Crystal record: Ir3Ni (R-3m)

Ir3Ni was built from Co3Ni (R-3m; itself made from Co by substitution) by replacing Co by Ir.

How was it computed?
VASP relaxed the cell in PBEsol, with PBE PAW potentials (Ni, Ir), a 450 eV cutoff, Gaussian smearing of 0.1 eV. That geometry also served for TM (VASP) and r2SCAN (VASP). A copy was also relaxed with the machine-learned potential MACE-MPA-0.

Computing times, on virtual CPUs of a shared AMD EPYC server
Method | k-points | One run
PBEsol (VASP) | 17×17×17 | not given
TM (VASP) | 17×17×17 | not given
r2SCAN (VASP) | 17×17×17 | not given
RPA@PBEsol (VASP) | n/a | not given
MACE-MPA-0 | n/a | under 1 s on 1 CPU
PBEsol+DMFT (w2dynamics) | 14×14×14 | 9.8 min on 8 CPUs
One run is the wall time to compute the 4-atom cell from scratch, at fixed geometry with those k-points, plus any analysis of its bands, orbitals and charges, which differs between methods. The RPA's time for a cell covers about twenty starts of its program, on the primitive cell and several k-meshes, which count as one run. DMFT's k-points and times are for primitive cells, which can have fewer atoms, and one run covers its bands and all the iterations of its loop.

The Fermi velocity is from interpolated bands, which at times puts it 10 to 20% too low. TM is Tao and Mo's meta-GGA, which comes from an expansion of the density matrix. The density of states is a broadened average over interpolated bands, and can be 20% or more from the value at the Fermi level itself. The spins were started parallel, and another order may lie lower.

Where are the atoms?
The crystal is trigonal (R-3m). Its primitive cell in JSON:
{"lattice_angstrom": [[-1.3416, -2.3238, 0.0], [-1.3416, 2.3238, 0.0], [1.3416, -0.7746, -8.5323]], "species": ["Ir", "Ir", "Ir", "Ni"], "fractional": [[0.2534, 0.5068, 0.7602], [0.7466, 0.4932, 0.2398], [0.5, 0.0, 0.5], [0.0, 0.0, 0.0]]}

What does the calculation predict?
Property | PBEsol | MACE-MPA-0 | TM | r2SCAN
Formation energy (eV/atom) | 0.027 | 0.032 | n/a | n/a
Spin moment per atom (μB) | 0.03 | n/a | 0.09 | 0.16
Volume per atom (Å³) | 13.30 | 13.72 | n/a | n/a
Bulk modulus (GPa) | n/a | 343 | n/a | n/a
Density of states at E_F (states/eV per atom) | 1.28 | n/a | 1.19 | 1.05
Mean Fermi velocity (10⁵ m/s) | 4.1 | n/a | 4.3 | 4.8

It has no band gap in PBEsol, and the states at the Fermi level are mainly Ir d and Ni d. Dynamical mean-field theory (PBEsol+DMFT in w2dynamics; U = 8.5 eV and J = 0.93 eV on Ni d) describes the paramagnet at 600 K. Such results depend on U and J. The paramagnet is a Fermi liquid. It has a mass enhancement of 1.2 and no large unscreened d moment.

What is known of its stability?
At 0 K, MACE-MPA-0 finds no imaginary vibration in a supercell of 64 atoms. In PBEsol it is unstable against its elements. The RPA's numerical error is about 5 meV per atom in a crystal with a clear gap and 15 in one without (40 in a magnetic metal), or at times three times that, so it doesn't resolve smaller differences. Its formation energies count from magnetic elements whose own energies can be 0.1 to 0.2 eV per atom off. In RPA@PBEsol (VASP), at the PBEsol geometry and so with some strain energy, this crystal's formation energy from the elements is 0.019 eV/atom.